Relaxed structures: Zr4VC5

The amount of B in Zr4VC5 was varied, by putting it in place of one C atom (site 2 of 3) in cells of 30 and 10 atoms. In each cell the atoms and the lattice relaxed.

B substituting for C (site 2 of 3) in Zr4VC5 (R-3m), 6.67% B, relaxed in PBEsol (VASP):
{"group": "C2/m", "cell": {"a": 5.62, "b": 9.733, "c": 13.285, "beta": 98.11}, "sites": [["B", "2a", 0, 0, 0], ["C", "4g", 0, 0.3333, 0], ["C", "4i", 0.0964, 0.5, 0.7912], ["C", "4i", 0.1936, 0, 0.5847], ["C", "8j", 0.0975, 0.167, 0.7912], ["C", "8j", 0.1955, 0.334, 0.5845], ["V", "2d", 0, 0.5, 0.5], ["V", "4h", 0, 0.1656, 0.5], ["Zr", "4i", 0.1042, 0, 0.312], ["Zr", "4i", 0.1954, 0.5, 0.106], ["Zr", "8j", 0.1043, 0.3333, 0.313], ["Zr", "8j", 0.2054, 0.17, 0.106]]}

B substituting for C (site 2 of 3) in Zr4VC5 (R-3m), 20% B, relaxed in PBEsol (VASP):
10
Lattice="-1.6198 -2.8055 0 -1.6198 2.8055 0 1.6198 -0.9352 -13.404" pbc="T T T"
Zr 0 0 -11.873
C 0 -1.87 -10.554
Zr -1.62 -0.935 -9.164
C 0 0 -7.818
V 0 -1.87 -6.702
C -1.62 -0.935 -5.586
Zr 0 0 -4.24
C -1.62 0.935 -2.85
Zr -1.62 -0.935 -1.531
B 0 0 0
